Crystal record: Cd3SnS3Se (R3m)

Cd3SnS3Se was derived from Pb3SnS3Se (R3m; itself made from Pb4S3Se by substitution) by replacing Pb by Cd.

Structure relaxed by PBEsol in a DFT program. Relaxed separately: the machine-learned potential PET-OMAD-S, r2SCAN and the hybrid HISS.

Computing times, on virtual CPUs of a shared Intel Xeon server
Method | k-points | One run
PBEsol | 10×10×10 | 3.1 min on 2 CPUs
r2SCAN | 10×10×10 | 3.2 min on 4 CPUs
HISS | 10×10×10 | 3.7 min on 16 CPUs
HSE06 | 10×10×10 | 5.8 min on 16 CPUs
PET-OMAD-S | n/a | under 1 s on 1 CPU
One run is the wall time to compute the 8-atom cell from scratch, at fixed geometry with those k-points, plus any analysis of its bands, orbitals and charges, which differs between methods.

The formation energy's elemental references include the S8 molecule. HISS is a doubly range-separated hybrid on PBE, with exact exchange only at middle range. The density of states is a broadened average over interpolated bands, and can be 20% or more from the value at the Fermi level itself.

Property | Method and value
Formation energy (eV/atom) | PBEsol gives −0.520, PET-OMAD-S gives −0.503, r2SCAN gives −0.638
Volume per atom (Å³) | PBEsol gives 21.27, PET-OMAD-S gives 21.30, r2SCAN gives 21.98, HISS gives 21.79
Bulk modulus (GPa) | PET-OMAD-S gives 69, r2SCAN gives 73
Density of states at E_F (states/eV per atom) | PBEsol gives 0.10
Shear modulus (GPa) | PET-OMAD-S gives 29, r2SCAN gives 32
Debye temperature from elasticity (K) | PET-OMAD-S gives 262, r2SCAN gives 275

It has no band gap in PBEsol, and the states at the Fermi level are mainly S p and Sn s.

At 0 K, PBEsol finds no imaginary vibration at the zone centre.

data_Cd3SnS3Se
_symmetry_space_group_name_H-M 'R3m'
_symmetry_Int_Tables_number 160
_cell_length_a 3.928
_cell_length_b 3.928
_cell_length_c 38.199
_cell_angle_alpha 90
_cell_angle_beta 90
_cell_angle_gamma 120
loop_
_atom_site_label
_atom_site_fract_x
_atom_site_fract_y
_atom_site_fract_z
S1 0 0 0.7478
S2 0 0 0.5039
S3 0 0 0.2492
Se1 0 0 0.9991
Sn1 0 0 0.1258
Cd1 0 0 0.8768
Cd2 0 0 0.6226
Cd3 0 0 0.3748